Relaxed structures: Mn2ZrTiO6

One point defect at a time was put into Mn2ZrTiO6: Mn-on-Ti antisite; Zr vacancy; O interstitial. The perfect cell has 40 atoms. Its lattice was held, and the atoms relaxed.

Mn2ZrTiO6 (R3), spin-polarized, relaxed in PBEsol (Quantum ESPRESSO):
{"group": "R3", "cell": {"a": 5.237, "c": 14.143}, "sites": [["Mn", "3a", 0, 0, 0.3575], ["Mn", "3a", 0, 0, 0.6412], ["O", "9b", 0.0005, 0.2951, 0.2463], ["O", "9b", 0.0074, 0.6366, 0.42], ["Ti", "3a", 0, 0, 0.1466], ["Zr", "3a", 0, 0, 0.8558]]}

A neutral Mn-on-Ti antisite in Mn2ZrTiO6 (R3), 40-atom cell, spin-polarized, relaxed in PBEsol (Quantum ESPRESSO):
{"group": "R3", "cell": {"a": 10.475, "c": 14.143}, "sites": [["Mn", "3a", 0, 0, 0.3599], ["Mn", "3a", 0, 0, 0.6421], ["Mn", "3a", 0, 0, 0.8467], ["Mn", "9b", 0.0039, 0.501, 0.6414], ["Mn", "9b", 0.1667, 0.3369, 0.6901], ["O", "9b", 0.0037, 0.6858, 0.5811], ["O", "9b", 0.0053, 0.1872, 0.5803], ["O", "9b", 0.0086, 0.8578, 0.7553], ["O", "9b", 0.0145, 0.1635, 0.2463], ["O", "9b", 0.019, 0.8324, 0.0876], ["O", "9b", 0.02, 0.3347, 0.0866], ["O", "9b", 0.1647, 0.6839, 0.0881], ["O", "9b", 0.1674, 0.019, 0.9144], ["Ti", "9b", 0.1669, 0.8326, 0.1866], ["Zr", "3a", 0, 0, 0.1445], ["Zr", "9b", 0.1689, 0.8305, 0.4781]]}

A neutral Zr vacancy in Mn2ZrTiO6 (R3), 40-atom cell, spin-polarized, relaxed in PBEsol (Quantum ESPRESSO):
{"group": "R3", "cell": {"a": 10.475, "c": 14.143}, "sites": [["Mn", "3a", 0, 0, 0.3329], ["Mn", "3a", 0, 0, 0.6442], ["Mn", "9b", 0.1654, 0.8316, 0.9869], ["Mn", "9b", 0.1675, 0.8301, 0.696], ["O", "9b", 0.0018, 0.3495, 0.7573], ["O", "9b", 0.0023, 0.1853, 0.5778], ["O", "9b", 0.0221, 0.6727, 0.2426], ["O", "9b", 0.0356, 0.819, 0.0771], ["O", "9b", 0.1493, 0.1469, 0.7574], ["O", "9b", 0.1675, 0.0058, 0.256], ["O", "9b", 0.1694, 0.1551, 0.405], ["O", "9b", 0.1707, 0.0114, 0.9168], ["Ti", "3a", 0, 0, 0.8593], ["Ti", "9b", 0.0209, 0.4985, 0.8552], ["Zr", "9b", 0.0094, 0.5122, 0.1449]]}

A neutral O interstitial in Mn2ZrTiO6 (R3), 40-atom cell, spin-polarized, relaxed in PBEsol (Quantum ESPRESSO):
41
Lattice="-5.2374 3.0238 -4.7142 0 6.0477 4.7142 5.2374 3.0238 -4.7142" pbc="T T T"
Zr -0.03 5.986 -7.513
O -1.829 6.065 -6.043
O 0.626 7.177 -5.975
O 0.451 4.686 -5.705
Mn 2.55 4.43 -5.228
Mn -0.002 9.042 -5.112
Mn -2.656 4.531 -4.942
O 2.082 8.395 -4.661
Mn -0.063 6.015 -4.471
O -3.415 3.24 -3.558
O 1.759 3.176 -3.59
O 4.125 4.464 -3.574
O -1.076 4.615 -3.592
O 1.8 5.857 -3.488
O -0.612 7.65 -3.546
O -0.734 10.225 -3.472
O -3.442 5.855 -3.21
Zr 2.597 7.624 -2.797
Zr -0.057 3.069 -2.696
Zr -2.49 7.569 -2.658
O 1.788 9.588 -2.605
Ti 2.583 4.547 -2.165
Ti 0.052 9.08 -1.95
Ti -2.726 4.661 -1.707
O -1.47 6.137 -1.421
O -1.705 3.157 -1.251
O 3.357 6.046 -1.342
O 0.757 1.555 -1.228
O 0.907 4.329 -1.245
O 0.99 7.59 -1.223
O -4.13 7.698 -1.222
O -1.684 8.894 -1.2
O 3.714 8.757 -1.141
Mn 0.088 6.015 -0.281
Mn 2.653 7.539 0.313
Mn 0.043 2.975 0.397
Mn -2.661 7.441 0.436
O 1.583 5.97 1.105
O -0.69 4.698 1.222
O -0.733 7.356 1.264
Ti 0.056 6.017 2.661
